Relaxed structures from a DFT study of ZnO (P63mc) with Sn on 2.08% of the Zn sites (8.8×10²⁰ cm⁻³); periodic array of neutral dopants, at the undoped r2SCAN lattice

They can include metastable forms, forms that only their symmetry keeps from distorting, and reference structures, such as a clean host or a free molecule. Many lattices were held, and may come from another functional.

A doped cell (48 O, 1 Sn and 47 Zn atoms), relaxed in r2SCAN on the undoped crystal's lattice:
96
Lattice="0 0 -10.4233 -9.7064 -5.604 0 -9.7064 5.604 0" pbc="T T T"
Zn -12.971 -3.692 -10.42
Zn -9.677 -3.692 -10.42
Zn -17.743 -0.931 -10.42
Zn -4.905 -0.931 -10.42
Sn -1.618 -0.934 -10.355
Zn -12.965 1.821 -10.42
Zn -9.683 1.821 -10.42
O -6.479 -3.741 -8.45
O -11.324 -0.924 -8.45
O -6.462 1.863 -8.45
O -12.935 -3.727 -8.444
O -9.714 -3.727 -8.444
O -14.56 -0.934 -8.45
O -8.089 -0.934 -8.45
O -4.858 -0.945 -8.444
O -12.954 1.869 -8.444
O -9.695 1.869 -8.444
O -8.084 4.659 -8.444
O -1.618 -0.934 -8.178
Zn -8.096 -4.674 -7.826
Zn -12.941 -1.852 -7.82
Zn -9.708 -1.852 -7.82
Zn -6.484 -1.877 -7.82
Zn -14.574 0.927 -7.82
Zn -11.324 0.943 -7.826
Zn -8.074 0.927 -7.82
Zn -4.846 0.93 -7.826
Zn -6.458 3.727 -7.82
Zn -11.324 -4.603 -7.734
Zn -3.293 -1.901 -7.734
Zn -9.648 3.703 -7.734
O -8.084 -4.667 -5.852
O -11.324 0.928 -5.852
O -4.858 0.937 -5.852
O -11.324 -4.64 -5.772
O -12.943 -1.859 -5.847
O -9.706 -1.859 -5.847
O -6.479 -1.872 -5.847
O -3.261 -1.883 -5.772
O -14.567 0.929 -5.847
O -8.081 0.929 -5.847
O -9.681 3.721 -5.772
O -6.462 3.732 -5.847
Zn -12.969 -3.717 -5.211
Zn -9.679 -3.717 -5.211
Zn -6.469 -3.735 -5.215
Zn -17.765 -0.92 -5.211
Zn -14.56 -0.934 -5.215
Zn -11.324 -0.937 -5.215
Zn -8.089 -0.934 -5.215
Zn -4.883 -0.92 -5.211
Zn -1.618 -0.934 -5.24
Zn -12.944 1.835 -5.211
Zn -9.704 1.835 -5.211
Zn -6.473 1.869 -5.215
O -9.681 -3.722 -3.239
O -6.468 -3.734 -3.239
O -17.771 -0.919 -3.239
O -14.56 -0.934 -3.242
O -11.324 -0.938 -3.239
O -8.089 -0.934 -3.242
O -4.878 -0.919 -3.239
O -1.618 -0.934 -3.238
O -12.941 1.839 -3.239
O -9.707 1.839 -3.239
O -6.474 1.87 -3.239
O -3.261 1.882 -3.239
Zn -11.324 -4.642 -2.705
Zn -3.26 -1.882 -2.705
Zn -9.682 3.722 -2.705
Zn -8.08 -4.665 -2.6
Zn -16.168 -1.872 -2.611
Zn -12.943 -1.858 -2.611
Zn -9.705 -1.858 -2.611
Zn -6.48 -1.872 -2.611
Zn -14.567 0.928 -2.611
Zn -11.324 0.924 -2.6
Zn -8.081 0.928 -2.611
Zn -4.862 0.939 -2.6
O -11.324 -4.566 -0.705
O -3.326 -1.92 -0.705
O -9.616 3.684 -0.705
O -8.092 -4.672 -0.621
O -16.157 -1.878 -0.635
O -6.491 -1.878 -0.635
O -12.944 -1.846 -0.635
O -9.705 -1.846 -0.635
O -14.578 0.922 -0.635
O -11.324 0.938 -0.621
O -8.07 0.922 -0.635
O -4.85 0.932 -0.621
Zn -6.471 -3.736 -0.002
Zn -14.56 -0.934 0
Zn -11.324 -0.934 -0.002
Zn -8.089 -0.934 0
Zn -6.471 1.868 -0.002
